Relaxed structures: TiWAl2Co2

In TiWAl2Co2, every Co atom was replaced by Ni or Ru. Each began in the structure of TiWAl2Co2, and the atoms and the lattice relaxed within its symmetry.

TiWAl2Co2 (Imm2), relaxed in PBE (VASP):
{"group": "Imm2", "cell": {"a": 4.875, "b": 4.955, "c": 6.629}, "sites": [["Al", "4d", 0, 0.2492, 0.3754], ["Co", "4c", 0.2484, 0.5, 0.1257], ["Ti", "2b", 0, 0.5, 0.755], ["W", "2a", 0, 0, 0.9928]]}

TiWAl2Ru2 (Imm2), held on the lattice of TiWAl2Co2, relaxed in PBE (VASP):
{"group": "Imm2", "cell": {"a": 4.875, "b": 4.955, "c": 6.629}, "sites": [["Al", "4d", 0, 0.2488, 0.3742], ["Ru", "4c", 0.2498, 0.5, 0.1246], ["Ti", "2b", 0, 0.5, 0.7517], ["W", "2a", 0, 0, 0.0006]]}
